Relaxed structures: Nb5Ga3

Films of Nb5Ga3 with (101) faces were cut to different thicknesses. Each has the bulk's composition, and bare surfaces. The in-plane lattice was held at the bulk's, and all atoms relaxed.

Nb5Ga3 (I4/mcm), relaxed in r2SCAN:
{"group": "I4/mcm", "cell": {"a": 10.312, "c": 5.062}, "sites": [["Ga", "4a", 0, 0, 0.25], ["Ga", "8h", 0.165, 0.335, 0.5], ["Nb", "4b", 0, 0.5, 0.25], ["Nb", "16k", 0.0761, 0.2208, 0]]}

Nb5Ga3 (I4/mcm), relaxed in PBEsol:
{"group": "I4/mcm", "cell": {"a": 10.239, "c": 5.021}, "sites": [["Ga", "4a", 0, 0, 0.25], ["Ga", "8h", 0.1653, 0.3347, 0.5], ["Nb", "4b", 0, 0.5, 0.25], ["Nb", "16k", 0.0762, 0.2211, 0]]}

The (101) surface of Nb5Ga3 (I4/mcm), 4.5 Å film, relaxed in r2SCAN:
16
Lattice="7.7183 -0.0008 0 -0.8291 7.6737 0 0 0 16.8203" pbc="T T F"
Ga 0.46 6.418 7.033
Ga 1.819 2.875 7.063
Nb 5.645 5.619 7.1
Ga 5.027 0.161 7.188
Nb 7.543 1.108 7.207
Nb 4.505 2.857 7.477
Nb 2.917 5.341 7.667
Nb 2.662 0.634 8.391
Nb -0.178 4.065 8.429
Nb 6.457 7.03 9.153
Nb 5.698 1.84 9.343
Nb 2.66 3.589 9.613
Ga 5.176 4.537 9.633
Nb 3.729 6.752 9.72
Ga 0.666 1.823 9.757
Ga 1.195 5.955 9.787

The (101) surface of Nb5Ga3 (I4/mcm), 4.5 Å film, relaxed in PBEsol:
16
Lattice="7.6631 -0.0001 0 -0.8225 7.6189 0 0 0 16.8203" pbc="T T F"
Ga 1.809 2.86 7.05
Ga 0.458 6.378 7.024
Ga 4.978 0.167 7.149
Nb 5.599 5.567 7.143
Nb 7.483 1.105 7.235
Nb 4.484 2.847 7.481
Nb 2.887 5.314 7.655
Nb 2.653 0.636 8.391
Nb -0.186 4.029 8.429
Nb 6.421 6.97 9.166
Nb 5.646 1.818 9.34
Nb 2.648 3.56 9.586
Ga 5.153 4.498 9.672
Nb 3.709 6.717 9.678
Ga 0.658 1.806 9.771
Ga 1.187 5.906 9.796

The (101) surface of Nb5Ga3 (I4/mcm), 6.8 Å film, relaxed in r2SCAN:
24
Lattice="7.7183 -0.0008 0 -0.8291 7.6737 0 0 0 19.0742" pbc="T T F"
Nb 5.646 5.536 6.737
Ga 0.502 6.494 7.021
Ga 1.952 2.856 7.146
Nb 7.597 1.085 7.201
Nb 4.63 2.909 7.34
Ga 5.121 0.083 7.633
Nb 3.005 5.392 7.619
Nb -0.313 4.038 8.08
Nb 2.686 0.611 8.63
Ga 5.116 4.696 9.332
Nb 6.529 7.045 9.263
Nb 5.537 2 9.537
Ga 1.197 5.764 9.537
Ga 0.544 1.872 9.743
Nb 2.727 3.529 9.811
Nb 3.633 6.691 10.444
Nb -0.357 4.078 10.994
Ga 3.675 1.381 11.442
Nb 0.633 7.522 11.455
Nb 6.537 1.196 11.734
Nb 4.405 3.95 11.874
Ga 5.943 6.202 11.929
Ga 1.997 5.151 12.053
Nb 1.322 2.489 12.337

The (101) surface of Nb5Ga3 (I4/mcm), 6.8 Å film, relaxed in PBEsol:
24
Lattice="7.6631 -0.0001 0 -0.8225 7.6189 0 0 0 19.0742" pbc="T T F"
Nb 5.604 5.496 6.776
Ga 0.508 6.455 7.026
Nb 7.524 1.09 7.216
Ga 1.945 2.834 7.158
Nb 4.611 2.891 7.352
Ga 5.071 0.091 7.627
Nb 2.987 5.35 7.64
Nb -0.309 4.008 8.088
Nb 2.669 0.606 8.658
Ga 5.083 4.659 9.344
Nb 6.472 6.993 9.256
Nb 5.491 1.979 9.537
Ga 1.186 5.719 9.537
Ga 0.535 1.862 9.73
Nb 2.707 3.493 9.818
Nb 3.606 6.645 10.416
Nb -0.356 4.049 10.986
Ga 3.659 1.359 11.447
Nb 0.625 7.47 11.434
Nb 6.492 1.202 11.722
Nb 4.389 3.905 11.858
Ga 5.898 6.165 11.916
Ga 1.99 5.124 12.048
Nb 1.312 2.47 12.298

The (101) surface of Nb5Ga3 (I4/mcm), 9.0 Å film, relaxed in r2SCAN:
32
Lattice="7.7183 -0.0008 0 -0.8291 7.6737 0 0 0 21.3281" pbc="T T F"
Nb 5.602 5.619 6.902
Ga 1.888 2.79 7.046
Ga 0.437 6.508 7.009
Nb 7.507 1.137 7.328
Nb 4.544 2.911 7.307
Ga 5.01 0.106 7.548
Nb 2.902 5.284 7.537
Nb -0.265 4.03 8.141
Nb 2.599 0.633 8.625
Nb 6.539 6.991 9.31
Ga 5.128 4.609 9.374
Nb 5.526 1.965 9.458
Ga 1.191 5.796 9.528
Nb 2.688 3.492 9.679
Ga 0.525 1.87 9.967
Nb 3.661 6.698 10.198
Nb -0.349 4.187 11.13
Ga 3.616 1.341 11.362
Nb 0.624 7.393 11.65
Ga 2.122 5.088 11.8
Nb 6.333 1.245 11.87
Nb 4.492 3.893 12.019
Ga 5.902 6.275 11.954
Nb 1.542 2.577 12.703
Nb 3.577 6.855 13.187
Ga 6.85 3.104 13.78
Nb 0.41 5.6 13.791
Nb 7.316 0.299 14.021
Nb 4.353 2.073 14.001
Ga 2.254 0.421 14.282
Ga 2.875 4.377 14.319
Nb 5.429 5.265 14.426

The (101) surface of Nb5Ga3 (I4/mcm), 9.0 Å film, relaxed in PBEsol:
32
Lattice="7.6631 -0.0001 0 -0.8225 7.6189 0 0 0 21.3281" pbc="T T F"
Nb 5.541 5.603 6.977
Ga 0.435 6.483 7.016
Ga 1.874 2.765 7.065
Nb 4.522 2.911 7.34
Nb 7.421 1.157 7.367
Ga 4.929 0.133 7.529
Nb 2.872 5.248 7.561
Nb -0.261 4.006 8.151
Nb 2.57 0.633 8.655
Nb 6.49 6.949 9.313
Ga 5.108 4.578 9.415
Nb 5.485 1.948 9.465
Ga 1.172 5.749 9.54
Nb 2.673 3.464 9.683
Ga 0.52 1.87 9.972
Nb 3.633 6.654 10.167
Nb -0.343 4.153 11.161
Ga 3.592 1.319 11.356
Nb 0.616 7.343 11.645
Ga 2.118 5.058 11.788
Nb 6.29 1.241 11.863
Ga 5.845 6.229 11.913
Nb 4.463 3.858 12.015
Nb 1.543 2.555 12.673
Nb 3.55 6.801 13.178
Ga 6.846 3.055 13.799
Nb 0.418 5.559 13.767
Nb 7.253 0.277 13.988
Nb 4.354 2.031 13.961
Ga 2.238 0.423 14.263
Ga 2.855 4.324 14.312
Nb 5.412 5.204 14.351

The (101) surface of Nb5Ga3 (I4/mcm), 11.3 Å film, relaxed in r2SCAN:
40
Lattice="7.7183 -0.0008 0 -0.8291 7.6737 0 0 0 23.5821" pbc="T T F"
Nb 5.642 5.62 6.855
Ga 0.475 6.51 6.995
Ga 1.911 2.797 7.062
Nb 7.531 1.091 7.284
Nb 4.572 2.884 7.311
Nb 2.949 5.3 7.538
Ga 5.036 0.09 7.565
Nb -0.251 4.041 8.121
Nb 2.634 0.646 8.615
Ga 5.122 4.632 9.325
Nb 6.555 6.985 9.313
Nb 5.533 1.985 9.459
Ga 1.237 5.82 9.495
Nb 2.707 3.503 9.72
Ga 0.531 1.871 9.898
Nb 3.701 6.716 10.257
Nb -0.342 4.237 11.033
Ga 3.68 1.356 11.421
Nb 0.654 7.418 11.612
Nb 6.378 1.271 11.791
Ga 2.128 5.135 11.791
Nb 4.556 3.914 11.97
Ga 5.923 6.271 12.161
Nb 1.501 2.582 12.549
Nb 3.531 6.868 13.325
Ga 6.773 3.196 13.684
Nb 0.444 5.535 13.862
Nb 7.179 0.507 14.123
Ga 2.905 4.322 14.087
Ga 2.136 0.383 14.257
Nb 4.322 2.061 14.269
Nb 5.33 5.155 14.967
Nb 1.296 2.652 15.461
Nb 2.204 5.969 16.044
Ga 4.519 7.484 16.017
Nb 6.076 2.397 16.298
Nb -0.372 7.323 16.271
Ga -0.173 4.668 16.521
Ga 3.673 3.638 16.587
Nb 3.063 1.007 16.728

The (101) surface of Nb5Ga3 (I4/mcm), 11.3 Å film, relaxed in PBEsol:
40
Lattice="7.6631 -0.0001 0 -0.8225 7.6189 0 0 0 23.5821" pbc="T T F"
Nb 5.595 5.601 6.926
Ga 0.483 6.477 7.009
Ga 1.898 2.771 7.081
Nb 7.453 1.096 7.341
Nb 4.547 2.877 7.349
Ga 4.964 0.107 7.566
Nb 2.93 5.255 7.568
Nb -0.245 4.015 8.144
Nb 2.607 0.646 8.652
Nb 6.509 6.936 9.328
Ga 5.091 4.6 9.364
Nb 5.491 1.967 9.474
Ga 1.228 5.778 9.509
Nb 2.688 3.474 9.732
Ga 0.525 1.865 9.918
Nb 3.676 6.672 10.254
Nb -0.34 4.208 11.043
Ga 3.646 1.339 11.422
Nb 0.641 7.364 11.609
Nb 6.325 1.254 11.791
Ga 2.119 5.104 11.791
Nb 4.524 3.878 11.973
Ga 5.874 6.218 12.16
Nb 1.492 2.564 12.539
Nb 3.511 6.82 13.328
Ga 6.732 3.172 13.664
Nb 0.437 5.495 13.85
Nb 7.124 0.501 14.108
Ga 2.884 4.291 14.073
Ga 2.121 0.386 14.218
Nb 4.292 2.047 14.254
Nb 5.297 5.111 14.93
Nb 1.29 2.637 15.438
Nb 2.182 5.927 16.014
Ga 4.508 7.397 16.016
Nb 6.047 2.359 16.242
Nb -0.356 7.279 16.233
Ga -0.177 4.634 16.501
Ga 3.66 3.625 16.573
Nb 3.062 0.995 16.656
